Relaxed structures: Sr2NiMoO6

In Sr2NiMoO6, one Ni atom in 4 was replaced by Fe, Cu or In. All runs used one cell of 40 atoms, in which the atoms and the lattice relaxed.

Fe substituting for Ni in Sr2NiMoO6 (I4/m), 1 in 4, spin-polarized, relaxed in PBEsol (Quantum ESPRESSO):
{"group": "I4/m", "cell": {"a": 7.774, "c": 15.787}, "sites": [["Fe", "2a", 0, 0, 0], ["Mo", "4c", 0, 0.5, 0], ["Mo", "4e", 0, 0, 0.2511], ["Ni", "2b", 0, 0, 0.5], ["Ni", "4d", 0, 0.5, 0.25], ["O", "4e", 0, 0, 0.1281], ["O", "4e", 0, 0, 0.3721], ["O", "8g", 0, 0.5, 0.1215], ["O", "8h", 0.0413, 0.7451, 0], ["O", "8h", 0.0423, 0.7424, 0.5], ["O", "16i", 0.0366, 0.2433, 0.2497], ["Sr", "16i", 0.2492, 0.7507, 0.3742]]}

Cu substituting for Ni in Sr2NiMoO6 (I4/m), 1 in 4, spin-polarized, relaxed in PBEsol (Quantum ESPRESSO):
{"group": "I4/m", "cell": {"a": 7.739, "c": 15.896}, "sites": [["Cu", "2a", 0, 0, 0], ["Mo", "4c", 0, 0.5, 0], ["Mo", "4e", 0, 0, 0.252], ["Ni", "2b", 0, 0, 0.5], ["Ni", "4d", 0, 0.5, 0.25], ["O", "4e", 0, 0, 0.1329], ["O", "4e", 0, 0, 0.3736], ["O", "8g", 0, 0.5, 0.1211], ["O", "8h", 0.0412, 0.7433, 0.5], ["O", "8h", 0.0418, 0.7437, 0], ["O", "16i", 0.0377, 0.2443, 0.252], ["Sr", "16i", 0.2483, 0.2505, 0.1256]]}

In substituting for Ni in Sr2NiMoO6 (I4/m), 1 in 4, spin-polarized, relaxed in PBEsol (Quantum ESPRESSO):
{"group": "I4/m", "cell": {"a": 7.839, "c": 15.9}, "sites": [["In", "2a", 0, 0, 0], ["Mo", "4c", 0, 0.5, 0], ["Mo", "4e", 0, 0, 0.2542], ["Ni", "2b", 0, 0, 0.5], ["Ni", "4d", 0, 0.5, 0.25], ["O", "4e", 0, 0, 0.1318], ["O", "4e", 0, 0, 0.3737], ["O", "8g", 0, 0.5, 0.1207], ["O", "8h", 0.0535, 0.7381, 0.5], ["O", "8h", 0.0596, 0.739, 0], ["O", "16i", 0.0346, 0.2421, 0.2515], ["Sr", "16i", 0.2458, 0.7508, 0.3715]]}
